Relaxed structures: CaAgCoAs2

Films of CaAgCoAs2 with (100) faces were cut to different thicknesses. Each has the bulk's composition, and bare surfaces. The in-plane lattice was held at the bulk's, and all atoms relaxed.

CaAgCoAs2 (I-4m2), spin-polarized, not the ground state, relaxed in PBEsol (GPAW):
{"group": "I-4m2", "cell": {"a": 4.142, "c": 10.603}, "sites": [["Ag", "2c", 0, 0.5, 0.25], ["As", "4e", 0, 0, 0.3795], ["Ca", "2a", 0, 0, 0], ["Co", "2d", 0, 0.5, 0.75]]}

The (100) surface of CaAgCoAs2 (I-4m2), 4.1 Å film, relaxed in PBEsol (GPAW):
10
Lattice="4.1422 0 0 0 10.6023 0 0 0 15.0689" pbc="T T F"
As 2.071 1.738 5.581
Ag 0 3.069 5.945
As 2.071 8.314 6.554
Ca 0 0.154 7.156
Co 0 7.929 7.394
Co 2.071 2.628 7.675
Ca 2.071 5.455 7.913
As 0 3.013 8.515
Ag 2.071 8.37 9.124
As 0 7.039 9.487

The (100) surface of CaAgCoAs2 (I-4m2), 6.2 Å film, relaxed in PBEsol (GPAW):
15
Lattice="4.1422 0 0 0 10.6023 0 0 0 17.1377" pbc="T T F"
As 2.071 8.672 6.012
Ag 0 2.623 6.383
As 2.071 1.285 6.688
Ca 2.071 5.638 6.656
Co 0 8.014 6.76
Ca 0 0.079 8.569
Co 2.071 2.694 8.569
As 0 3.917 8.569
As 0 6.641 8.569
Ag 2.071 8.421 8.569
As 2.071 1.285 10.45
Co 0 8.014 10.378
Ca 2.071 5.638 10.482
Ag 0 2.623 10.755
As 2.071 8.672 11.126
